Relaxed structures: Nb4AlGeC2

One point defect at a time was put into Nb4AlGeC2: Nb-on-Ge antisite; Nb vacancy (site 2 of 2); Ar interstitial. The perfect cell has 32 atoms. Its lattice was held, and the atoms relaxed.

A neutral Nb-on-Ge antisite in Nb4AlGeC2 (P-6m2), 32-atom cell, relaxed in r2SCAN:
{"group": "P-6m2", "cell": {"a": 6.347, "c": 13.255}, "sites": [["Al", "1c", "1/3", "2/3", 0], ["Al", "3j", 0.3322, 0.1661, 0], ["C", "2i", "2/3", "1/3", 0.2508], ["C", "6n", 0.1685, 0.337, 0.2521], ["Ge", "3k", 0.5041, 0.0082, 0.5], ["Nb", "1b", 0, 0, 0.5], ["Nb", "2g", 0, 0, 0.1631], ["Nb", "2h", "1/3", "2/3", 0.3446], ["Nb", "6n", 0.0008, 0.5004, 0.1614], ["Nb", "6n", 0.3343, 0.1672, 0.3409]]}

A neutral Nb-on-Ge antisite in Nb4AlGeC2 (P-6m2), 32-atom cell, relaxed in PBEsol:
{"group": "P-6m2", "cell": {"a": 6.295, "c": 13.228}, "sites": [["Al", "1c", "1/3", "2/3", 0], ["Al", "3j", 0.3327, 0.1663, 0], ["C", "2i", "2/3", "1/3", 0.2509], ["C", "6n", 0.1682, 0.3364, 0.2522], ["Ge", "3k", 0.504, 0.008, 0.5], ["Nb", "1b", 0, 0, 0.5], ["Nb", "2g", 0, 0, 0.1635], ["Nb", "2h", "1/3", "2/3", 0.3443], ["Nb", "6n", 0.0007, 0.5004, 0.1619], ["Nb", "6n", 0.3346, 0.1673, 0.341]]}

A neutral Nb vacancy (site 2 of 2) in Nb4AlGeC2 (P-6m2), 32-atom cell, relaxed in r2SCAN:
{"group": "P3m1", "cell": {"a": 6.347, "c": 13.255}, "sites": [["Al", "1b", "1/3", "2/3", 0.0023], ["Al", "3d", 0.311, 0.1555, 0.0032], ["C", "1c", "2/3", "1/3", 0.2524], ["C", "1c", "2/3", "1/3", 0.7442], ["C", "3d", 0.1685, 0.337, 0.7438], ["C", "3d", 0.1692, 0.3384, 0.2545], ["Ge", "1a", 0, 0, 0.5003], ["Ge", "3d", 0.5049, 0.0098, 0.4993], ["Nb", "1a", 0, 0, 0.8327], ["Nb", "1b", "1/3", "2/3", 0.356], ["Nb", "1b", "1/3", "2/3", 0.6497], ["Nb", "3d", 0.0057, 0.5029, 0.1678], ["Nb", "3d", 0.3273, 0.1636, 0.3433], ["Nb", "3d", 0.3333, 0.1666, 0.6525], ["Nb", "3d", 0.5002, 0.0004, 0.8345]]}

A neutral Nb vacancy (site 2 of 2) in Nb4AlGeC2 (P-6m2), 32-atom cell, relaxed in PBEsol:
{"group": "P3m1", "cell": {"a": 6.295, "c": 13.228}, "sites": [["Al", "1b", "1/3", "2/3", 0.0023], ["Al", "3d", 0.3132, 0.1566, 0.0035], ["C", "1c", "2/3", "1/3", 0.2525], ["C", "1c", "2/3", "1/3", 0.7447], ["C", "3d", 0.1674, 0.3348, 0.2527], ["C", "3d", 0.1681, 0.3363, 0.7444], ["Ge", "1a", 0, 0, 0.5002], ["Ge", "3d", 0.504, 0.0081, 0.4993], ["Nb", "1a", 0, 0, 0.833], ["Nb", "1b", "1/3", "2/3", 0.3543], ["Nb", "1b", "1/3", "2/3", 0.651], ["Nb", "3d", 0.0057, 0.5029, 0.1679], ["Nb", "3d", 0.328, 0.164, 0.343], ["Nb", "3d", 0.3333, 0.1666, 0.6533], ["Nb", "3d", 0.5002, 0.0003, 0.8344]]}

A neutral Ar interstitial in Nb4AlGeC2 (P-6m2), 32-atom cell, relaxed in r2SCAN:
{"group": "P-6", "cell": {"a": 6.347, "c": 13.255}, "sites": [["Al", "1e", "2/3", "1/3", 0], ["Al", "3j", 0.0841, 0.5963, 0], ["Ar", "1a", 0, 0, 0], ["C", "2g", 0, 0, 0.2523], ["C", "6l", 0.5025, 0.4933, 0.2613], ["Ge", "1d", "1/3", "2/3", 0.5], ["Ge", "3k", 0.3242, 0.1627, 0.5], ["Nb", "2h", "1/3", "2/3", 0.1775], ["Nb", "2i", "2/3", "1/3", 0.3553], ["Nb", "6l", 0.1652, 0.3309, 0.3485], ["Nb", "6l", 0.3463, 0.1706, 0.1692]]}

A neutral Ar interstitial in Nb4AlGeC2 (P-6m2), 32-atom cell, relaxed in PBEsol:
{"group": "P-6", "cell": {"a": 6.295, "c": 13.228}, "sites": [["Al", "1e", "2/3", "1/3", 0], ["Al", "3j", 0.0879, 0.6197, 0], ["Ar", "1a", 0, 0, 0], ["C", "2g", 0, 0, 0.2535], ["C", "6l", 0.5012, 0.4937, 0.2608], ["Ge", "1d", "1/3", "2/3", 0.5], ["Ge", "3k", 0.326, 0.1637, 0.5], ["Nb", "2h", "1/3", "2/3", 0.177], ["Nb", "2i", "2/3", "1/3", 0.3538], ["Nb", "6l", 0.1651, 0.331, 0.3485], ["Nb", "6l", 0.3442, 0.1688, 0.1696]]}
